Computed properties of Pd6Ag5Bi (Cmmm)

The starting structure is a calculated one from the Alexandria database (agm003677185).

Method
Structure relaxed by r2SCAN in our DFT code. Also run on that structure: the hybrid HSE06 (our DFT code). Relaxed separately: PBEsol (our DFT code) and the machine-learned potential PET-OMat-S.

Computing times, on virtual CPUs of a shared Intel Xeon server
Method | k-points | One run
r2SCAN (our DFT code) | 8×8×5 | 3.4 min on 1 CPU
r2SCAN (VASP) | 8×8×5 | not given
PBEsol (our DFT code) | 8×8×5 | 88 s on 1 CPU
v2-sregTM (VASP) | 8×8×5 | not given
r2SCAN+rVV10 (our DFT code) | 8×8×5 | 72 s on 2 CPUs
HSE06 (our DFT code) | 8×8×5 | 48 s on 16 CPUs
HSEsol (our DFT code) | 8×8×5 | 67 s on 16 CPUs
PET-OMat-S | n/a | under 1 s on 1 CPU
One run is the wall time to compute the 12-atom cell from scratch, at fixed geometry with those k-points, plus any analysis of its bands, orbitals and charges, which differs between methods.

HSE06 tends to make a metal's bands too wide and its moments too large, so a GGA is often nearer to measurement. The density of states is a broadened average over interpolated bands, and can be 20% or more from the value at the Fermi level itself.

Properties
Formation energy (eV/atom): r2SCAN gives −0.130, PBEsol gives −0.112, PET-OMat-S gives −0.124
Volume per atom (Å³): r2SCAN gives 16.64, PBEsol gives 16.13, PET-OMat-S gives 17.09
Bulk modulus (GPa): PBEsol gives 149, PET-OMat-S gives 116
Density of states within 0.4 eV of E_F (states/eV per atom): r2SCAN gives 0.31, HSE06 gives 0.24, PBEsol gives 0.35
Shear modulus (GPa): PBEsol gives 44, PET-OMat-S gives 35
Debye temperature from elasticity (K): PBEsol gives 255, PET-OMat-S gives 229
Highest phonon at Γ (cm⁻¹): PBEsol gives 200, PET-OMat-S gives 181

It has no band gap in r2SCAN. It has none in HSE06 or HSEsol either.

Stability
At 0 K, PBEsol finds no imaginary vibration at the zone centre.

Structure
The crystal is orthorhombic, Cmmm (No. 65), with a = 4.266 Å, b = 12.711 Å, c = 7.364 Å. Its sites are Pd 4k (0, 0, 0.253), 8n (0, 0.3350, 0.247); Ag 2b (0, 1/2, 0), 4i (0, 0.1674, 0), 4j (0, 0.1757, 1/2); Bi 2c (0, 1/2, 1/2).